Relaxed structures: Sr2Zn3SnGe4

One point defect at a time was put into Sr2Zn3SnGe4: Sr-on-Zn antisite (4-fold site); Ge-on-Zn antisite (5-fold site); Zn-on-Ge antisite (site 1 of 3). The perfect cell has 30 atoms. Its lattice was held, and the atoms relaxed.

Sr2Zn3SnGe4 (P-4m2), relaxed in r2SCAN:
{"group": "P-4m2", "cell": {"a": 4.599, "c": 10.419}, "sites": [["Ge", "1c", 0.5, 0.5, 0.5], ["Ge", "1d", 0, 0, 0.5], ["Ge", "2g", 0, 0.5, 0.14], ["Sn", "1b", 0.5, 0.5, 0], ["Sr", "2g", 0, 0.5, 0.7328], ["Zn", "1a", 0, 0, 0], ["Zn", "2g", 0, 0.5, 0.3806]]}

Sr2Zn3SnGe4 (P-4m2), relaxed in PBEsol:
{"group": "P-4m2", "cell": {"a": 4.558, "c": 10.353}, "sites": [["Ge", "1c", 0.5, 0.5, 0.5], ["Ge", "1d", 0, 0, 0.5], ["Ge", "2g", 0, 0.5, 0.1412], ["Sn", "1b", 0.5, 0.5, 0], ["Sr", "2g", 0, 0.5, 0.7341], ["Zn", "1a", 0, 0, 0], ["Zn", "2g", 0, 0.5, 0.3805]]}

Sr2Zn3SnGe4 (P-4m2), relaxed in r2SCAN+rVV10+SOC:
{"group": "P-4m2", "cell": {"a": 4.575, "c": 10.362}, "sites": [["Ge", "1c", 0.5, 0.5, 0.5], ["Ge", "1d", 0, 0, 0.5], ["Ge", "2g", 0, 0.5, 0.1402], ["Sn", "1b", 0.5, 0.5, 0], ["Sr", "2g", 0, 0.5, 0.7334], ["Zn", "1a", 0, 0, 0], ["Zn", "2g", 0, 0.5, 0.3805]]}

A neutral Sr-on-Zn antisite (4-fold site) in Sr2Zn3SnGe4 (P-4m2), 30-atom cell, relaxed in r2SCAN:
{"group": "C222", "cell": {"a": 6.504, "b": 19.511, "c": 10.419}, "sites": [["Ge", "2c", 0, 0.5, 0.5], ["Ge", "2d", 0, 0, 0.5], ["Ge", "4h", 0, 0.1682, 0.5], ["Ge", "4h", 0, 0.3305, 0.5], ["Ge", "4k", 0.25, 0.25, 0.1398], ["Ge", "8l", 0.2227, 0.4082, 0.8536], ["Sn", "2b", 0, 0.5, 0], ["Sn", "4g", 0, 0.1678, 0], ["Sr", "2a", 0, 0, 0], ["Sr", "4k", 0.25, 0.25, 0.7328], ["Sr", "8l", 0.2436, 0.4116, 0.2769], ["Zn", "4g", 0, 0.3291, 0], ["Zn", "4k", 0.25, 0.25, 0.3793], ["Zn", "8l", 0.2497, 0.4162, 0.6168]]}

A neutral Sr-on-Zn antisite (4-fold site) in Sr2Zn3SnGe4 (P-4m2), 30-atom cell, relaxed in PBEsol:
{"group": "C222", "cell": {"a": 6.446, "b": 19.339, "c": 10.353}, "sites": [["Ge", "2c", 0, 0.5, 0.5], ["Ge", "2d", 0, 0, 0.5], ["Ge", "4h", 0, 0.1683, 0.5], ["Ge", "4h", 0, 0.3308, 0.5], ["Ge", "4k", 0.25, 0.25, 0.141], ["Ge", "8l", 0.223, 0.4083, 0.8523], ["Sn", "2b", 0, 0.5, 0], ["Sn", "4g", 0, 0.1675, 0], ["Sr", "2a", 0, 0, 0], ["Sr", "4k", 0.25, 0.25, 0.7338], ["Sr", "8l", 0.2447, 0.4117, 0.2756], ["Zn", "4g", 0, 0.3291, 0], ["Zn", "4k", 0.25, 0.25, 0.3793], ["Zn", "8l", 0.25, 0.4162, 0.6165]]}

A neutral Sr-on-Zn antisite (4-fold site) in Sr2Zn3SnGe4 (P-4m2), 30-atom cell, relaxed in r2SCAN+rVV10+SOC:
{"group": "C222", "cell": {"a": 6.47, "b": 19.411, "c": 10.362}, "sites": [["Ge", "2c", 0, 0.5, 0.5], ["Ge", "2d", 0, 0, 0.5], ["Ge", "4h", 0, 0.1683, 0.5], ["Ge", "4h", 0, 0.3306, 0.5], ["Ge", "4k", 0.25, 0.25, 0.1399], ["Ge", "8l", 0.2225, 0.4083, 0.8533], ["Sn", "2b", 0, 0.5, 0], ["Sn", "4g", 0, 0.1676, 0], ["Sr", "2a", 0, 0, 0], ["Sr", "4k", 0.25, 0.25, 0.7333], ["Sr", "8l", 0.2445, 0.4118, 0.276], ["Zn", "4g", 0, 0.3289, 0], ["Zn", "4k", 0.25, 0.25, 0.3791], ["Zn", "8l", 0.2496, 0.4162, 0.6167]]}

A neutral Ge-on-Zn antisite (5-fold site) in Sr2Zn3SnGe4 (P-4m2), 30-atom cell, relaxed in r2SCAN:
30
Lattice="4.5988 4.5988 0 -4.5988 9.1976 0 0 0 10.4193" pbc="T T T"
Zn -0.002 4.601 0.016
Sn -2.299 6.898 0.02
Sn 2.274 6.885 0.015
Zn -4.597 9.195 0.016
Zn 0 9.198 0.007
Sn -2.274 11.51 0.015
Ge 2.299 4.599 1.468
Ge -2.305 9.211 1.451
Ge 2.305 9.185 1.451
Sr -0.033 6.926 2.716
Sr 0.033 11.469 2.716
Sr 0 2.299 2.788
Zn 2.299 4.599 3.981
Zn -2.299 9.204 3.957
Zn 2.299 9.191 3.957
Ge -0.01 4.706 5.194
Ge -2.299 6.898 5.191
Ge 2.183 6.901 5.196
Ge 0 9.198 5.193
Ge -2.183 11.494 5.196
Ge 0.01 13.689 5.194
Ge 0 2.299 6.386
Zn -0.045 6.938 6.489
Zn 0.045 11.458 6.489
Sr 2.299 4.599 7.644
Sr -2.292 9.198 7.66
Sr 2.292 9.197 7.66
Ge 0 2.299 8.996
Ge -0.019 6.899 8.983
Ge 0.019 11.496 8.983

A neutral Ge-on-Zn antisite (5-fold site) in Sr2Zn3SnGe4 (P-4m2), 30-atom cell, relaxed in PBEsol:
30
Lattice="4.5582 4.5582 0 -4.5582 9.1164 0 0 0 10.3532" pbc="T T T"
Zn 0.001 4.56 0.024
Zn 4.557 4.556 0.024
Sn -2.279 6.837 0.015
Sn 2.265 6.826 0.025
Zn 0 9.116 0.008
Sn -2.265 11.407 0.025
Ge -2.274 4.552 1.458
Ge 2.279 4.558 1.479
Ge -2.284 9.122 1.458
Sr -0.03 6.865 2.687
Sr 0.03 11.367 2.687
Sr 0 2.279 2.757
Zn -2.278 4.555 3.931
Zn -2.281 9.12 3.931
Zn 2.279 4.558 3.957
Ge -0.009 4.667 5.155
Ge -2.279 6.837 5.158
Ge 2.164 6.843 5.154
Ge 0 9.116 5.157
Ge -2.164 11.39 5.154
Ge 0.009 13.566 5.155
Ge 0 2.279 6.338
Zn -0.045 6.881 6.45
Zn 0.045 11.352 6.45
Sr 2.279 4.558 7.605
Sr -2.275 9.116 7.62
Sr 2.275 9.116 7.62
Ge 0 2.279 8.924
Ge -0.008 6.836 8.917
Ge 0.008 11.397 8.917

A neutral Ge-on-Zn antisite (5-fold site) in Sr2Zn3SnGe4 (P-4m2), 30-atom cell, relaxed in r2SCAN+rVV10+SOC:
30
Lattice="4.5753 4.5753 0 -4.5753 9.1507 0 0 0 10.3618" pbc="T T T"
Zn -0.058 4.538 0.024
Zn -4.517 9.188 0.024
Sn -2.288 6.863 0.121
Ge 2.265 9.016 1.413
Ge -2.265 9.285 1.413
Ge 2.288 4.575 1.499
Sr 0 2.288 2.745
Sr -0.048 6.873 2.705
Sr 0.048 11.428 2.705
Zn 2.263 9.102 3.91
Zn -2.263 9.199 3.91
Zn 2.288 4.575 3.996
Ge -2.288 6.863 5.122
Ge -0.046 4.65 5.166
Ge 2.163 6.862 5.194
Ge -4.529 9.075 5.166
Ge 0 9.151 5.175
Ge -2.163 11.439 5.194
Ge 0 2.288 6.381
Zn -0.084 6.879 6.443
Zn 0.084 11.422 6.443
Sr 2.288 4.575 7.584
Sr 2.261 9.126 7.648
Sr -2.261 9.175 7.648
Ge -0.124 6.847 8.917
Ge 0.124 11.454 8.917
Ge 0 2.288 8.986
Sn 2.163 6.749 10.318
Zn 0 9.151 10.345
Sn -2.163 11.552 10.318

A neutral Zn-on-Ge antisite (site 1 of 3) in Sr2Zn3SnGe4 (P-4m2), 30-atom cell, relaxed in r2SCAN:
{"group": "C222", "cell": {"a": 6.504, "b": 19.511, "c": 10.419}, "sites": [["Ge", "2d", 0, 0, 0.5], ["Ge", "4h", 0, 0.1641, 0.5], ["Ge", "4h", 0, 0.3385, 0.5], ["Ge", "4k", 0.25, 0.25, 0.1432], ["Ge", "8l", 0.2498, 0.0839, 0.8603], ["Sn", "2b", 0, 0.5, 0], ["Sn", "4g", 0, 0.1678, 0], ["Sr", "4k", 0.25, 0.25, 0.7291], ["Sr", "8l", 0.2497, 0.4164, 0.2643], ["Zn", "2a", 0, 0, 0], ["Zn", "2c", 0, 0.5, 0.5], ["Zn", "4g", 0, 0.3328, 0], ["Zn", "4k", 0.25, 0.25, 0.3853], ["Zn", "8l", 0.2494, 0.4194, 0.6212]]}

A neutral Zn-on-Ge antisite (site 1 of 3) in Sr2Zn3SnGe4 (P-4m2), 30-atom cell, relaxed in PBEsol:
{"group": "C222", "cell": {"a": 6.446, "b": 19.339, "c": 10.353}, "sites": [["Ge", "2d", 0, 0, 0.5], ["Ge", "4h", 0, 0.1645, 0.5], ["Ge", "4h", 0, 0.3374, 0.5], ["Ge", "4k", 0.25, 0.25, 0.1443], ["Ge", "8l", 0.25, 0.4161, 0.8587], ["Sn", "2b", 0, 0.5, 0], ["Sn", "4g", 0, 0.1676, 0], ["Sr", "4k", 0.25, 0.25, 0.7311], ["Sr", "8l", 0.2497, 0.4165, 0.2638], ["Zn", "2a", 0, 0, 0], ["Zn", "2c", 0, 0.5, 0.5], ["Zn", "4g", 0, 0.3327, 0], ["Zn", "4k", 0.25, 0.25, 0.3851], ["Zn", "8l", 0.2488, 0.4193, 0.6205]]}

A neutral Zn-on-Ge antisite (site 1 of 3) in Sr2Zn3SnGe4 (P-4m2), 30-atom cell, relaxed in r2SCAN+rVV10+SOC:
{"group": "C222", "cell": {"a": 6.47, "b": 19.411, "c": 10.362}, "sites": [["Ge", "2d", 0, 0, 0.5], ["Ge", "4h", 0, 0.1641, 0.5], ["Ge", "4h", 0, 0.3385, 0.5], ["Ge", "4k", 0.25, 0.25, 0.1437], ["Ge", "8l", 0.2497, 0.084, 0.8601], ["Sn", "2b", 0, 0.5, 0], ["Sn", "4g", 0, 0.1679, 0], ["Sr", "4k", 0.25, 0.25, 0.7297], ["Sr", "8l", 0.2497, 0.4165, 0.2637], ["Zn", "2a", 0, 0, 0], ["Zn", "2c", 0, 0.5, 0.5], ["Zn", "4g", 0, 0.3327, 0], ["Zn", "4k", 0.25, 0.25, 0.3854], ["Zn", "8l", 0.2492, 0.4195, 0.6213]]}
